Relaxed structures: HgSe

In HgSe, one Hg atom in 16 was replaced by Be or Ca. All runs used one cell of 32 atoms, in which the atoms and the lattice relaxed.

HgSe (F-43m), relaxed in r2SCAN+SOC (our DFT code):
{"group": "F-43m", "cell": {"a": 6.161}, "sites": [["Hg", "4a", 0, 0, 0], ["Se", "4d", 0.25, 0.25, 0.75]]}

HgSe (F-43m), relaxed in PBE0 (our DFT code):
{"group": "F-43m", "cell": {"a": 6.172}, "sites": [["Hg", "4a", 0, 0, 0], ["Se", "4d", 0.25, 0.25, 0.75]]}

Be substituting for Hg in HgSe (F-43m), 1 in 16, relaxed in r2SCAN (our DFT code):
{"group": "I-43m", "cell": {"a": 12.227}, "sites": [["Be", "2a", 0, 0, 0], ["Hg", "6b", 0, 0, 0.5], ["Hg", "24g", 0.0011, 0.243, 0.757], ["Se", "8c", 0.108, 0.108, 0.108], ["Se", "24g", 0.1223, 0.3719, 0.3719]]}

Be substituting for Hg in HgSe (F-43m), 1 in 16, relaxed in PBEsol (our DFT code):
{"group": "I-43m", "cell": {"a": 12.13}, "sites": [["Be", "2a", 0, 0, 0], ["Hg", "6b", 0, 0, 0.5], ["Hg", "24g", 0.0013, 0.243, 0.757], ["Se", "8c", 0.1082, 0.1082, 0.1082], ["Se", "24g", 0.1222, 0.3719, 0.3719]]}

Be substituting for Hg in HgSe (F-43m), 1 in 16, relaxed in vdW-DF3-opt1 (Quantum ESPRESSO):
{"group": "I-43m", "cell": {"a": 12.199}, "sites": [["Be", "2a", 0, 0, 0], ["Hg", "6b", 0, 0, 0.5], ["Hg", "24g", 0.0012, 0.2427, 0.7573], ["Se", "8c", 0.1076, 0.1076, 0.1076], ["Se", "24g", 0.122, 0.3716, 0.3716]]}

Be substituting for Hg in HgSe (F-43m), 1 in 16, relaxed in r2SCAN+SOC (our DFT code):
{"group": "I-43m", "cell": {"a": 12.185}, "sites": [["Be", "2a", 0, 0, 0], ["Hg", "6b", 0, 0, 0.5], ["Hg", "24g", 0.0009, 0.2432, 0.7568], ["Se", "8c", 0.1084, 0.1084, 0.1084], ["Se", "24g", 0.1224, 0.372, 0.372]]}

Be substituting for Hg in HgSe (F-43m), 1 in 16, relaxed in HSE06 (our DFT code):
{"group": "I-43m", "cell": {"a": 12.213}, "sites": [["Be", "2a", 0, 0, 0], ["Hg", "6b", 0, 0, 0.5], ["Hg", "24g", 0.0016, 0.2431, 0.7569], ["Se", "8c", 0.1084, 0.1084, 0.1084], ["Se", "24g", 0.1224, 0.372, 0.372]]}

Be substituting for Hg in HgSe (F-43m), 1 in 16, relaxed in PBE0 (our DFT code):
{"group": "I-43m", "cell": {"a": 12.204}, "sites": [["Be", "2a", 0, 0, 0], ["Hg", "6b", 0, 0, 0.5], ["Hg", "24g", 0.0017, 0.243, 0.757], ["Se", "8c", 0.1084, 0.1084, 0.1084], ["Se", "24g", 0.1223, 0.372, 0.372]]}

Ca substituting for Hg in HgSe (F-43m), 1 in 16, relaxed in r2SCAN (our DFT code):
{"group": "I-43m", "cell": {"a": 12.414}, "sites": [["Ca", "2a", 0, 0, 0], ["Hg", "6b", 0, 0, 0.5], ["Hg", "24g", 0.0005, 0.2524, 0.2524], ["Se", "8c", 0.1313, 0.1313, 0.1313], ["Se", "24g", 0.1239, 0.1239, 0.6258]]}

Ca substituting for Hg in HgSe (F-43m), 1 in 16, relaxed in PBEsol (our DFT code):
{"group": "I-43m", "cell": {"a": 12.312}, "sites": [["Ca", "2a", 0, 0, 0], ["Hg", "6b", 0, 0, 0.5], ["Hg", "24g", 0.0001, 0.2521, 0.7479], ["Se", "8c", 0.1316, 0.1316, 0.1316], ["Se", "24g", 0.1241, 0.1241, 0.6254]]}

Ca substituting for Hg in HgSe (F-43m), 1 in 16, relaxed in vdW-DF3-opt1 (Quantum ESPRESSO):
{"group": "I-43m", "cell": {"a": 12.384}, "sites": [["Ca", "2a", 0, 0, 0], ["Hg", "6b", 0, 0, 0.5], ["Hg", "24g", 0.0001, 0.252, 0.748], ["Se", "8c", 0.1307, 0.1307, 0.1307], ["Se", "24g", 0.1241, 0.1241, 0.6254]]}

Ca substituting for Hg in HgSe (F-43m), 1 in 16, relaxed in r2SCAN+SOC (our DFT code):
{"group": "I-43m", "cell": {"a": 12.372}, "sites": [["Ca", "2a", 0, 0, 0], ["Hg", "6b", 0, 0, 0.5], ["Hg", "24g", 0.0002, 0.2524, 0.2524], ["Se", "8c", 0.1317, 0.1317, 0.1317], ["Se", "24g", 0.1239, 0.1239, 0.6257]]}

Ca substituting for Hg in HgSe (F-43m), 1 in 16, relaxed in HSE06 (our DFT code):
{"group": "I-43m", "cell": {"a": 12.403}, "sites": [["Ca", "2a", 0, 0, 0], ["Hg", "6b", 0, 0, 0.5], ["Hg", "24g", 0.0006, 0.2523, 0.2523], ["Se", "8c", 0.1314, 0.1314, 0.1314], ["Se", "24g", 0.1239, 0.1239, 0.6258]]}

Ca substituting for Hg in HgSe (F-43m), 1 in 16, relaxed in PBE0 (our DFT code):
{"group": "I-43m", "cell": {"a": 12.394}, "sites": [["Ca", "2a", 0, 0, 0], ["Hg", "6b", 0, 0, 0.5], ["Hg", "24g", 0.0007, 0.2524, 0.2524], ["Se", "8c", 0.1314, 0.1314, 0.1314], ["Se", "24g", 0.1239, 0.1239, 0.6259]]}

Ca substituting for Hg in HgSe (F-43m), 1 in 16, relaxed in LDA (CP2K):
{"group": "I-43m", "cell": {"a": 12.211}, "sites": [["Ca", "2a", 0, 0, 0], ["Hg", "6b", 0, 0, 0.5], ["Hg", "24g", 0.0003, 0.252, 0.748], ["Se", "8c", 0.1314, 0.1314, 0.1314], ["Se", "24g", 0.1241, 0.1241, 0.6253]]}
